Relaxed structures: PbZnSe2

Sheets with different numbers of (0001) layers were taken from layered PbZnSe2, stacked as in the bulk. Indices refer to the conventional cell of the ordered crystal (R3m). Each sheet stands free in vacuum, and its atoms and in-plane lattice relaxed.

A sheet of PbZnSe2 (R3m), 1 layer, relaxed in PBE+D3(BJ) (GPAW):
4
Lattice="4.046 0 0 -2.023 3.5039 0 0 0 17.9458" pbc="T T F"
Se 0 0 6.471
Zn 2.023 1.168 6.967
Pb 2.023 1.168 9.931
Se 0 0 11.47

A sheet of PbZnSe2 (R3m), 2 layers, relaxed in PBE+D3(BJ) (GPAW):
8
Lattice="4.0493 0 0 -2.0246 3.5068 0 0 0 25.8471" pbc="T T F"
Se 0 0 6.457
Zn 2.025 1.169 6.95
Pb 2.025 1.169 9.909
Se 0 0 11.443
Se 2.025 1.169 14.413
Zn 0 2.338 14.894
Pb 0 2.338 17.843
Se 2.025 1.169 19.377

A sheet of PbZnSe2 (R3m), 4 layers, relaxed in PBE+D3(BJ) (GPAW):
16
Lattice="4.052 0 0 -2.026 3.5091 0 0 0 41.6498" pbc="T T F"
Se 0 0 6.475
Zn 2.026 1.17 6.965
Pb 2.026 1.17 9.923
Se 0 0 11.455
Se 2.026 1.17 14.409
Zn 0 2.339 14.888
Pb 0 2.339 17.826
Se 2.026 1.17 19.353
Se 0 2.339 22.298
Zn 0 0 22.777
Pb 0 0 25.715
Se 0 2.339 27.242
Se 0 0 30.2
Zn 2.026 1.17 30.679
Pb 2.026 1.17 33.627
Se 0 0 35.159
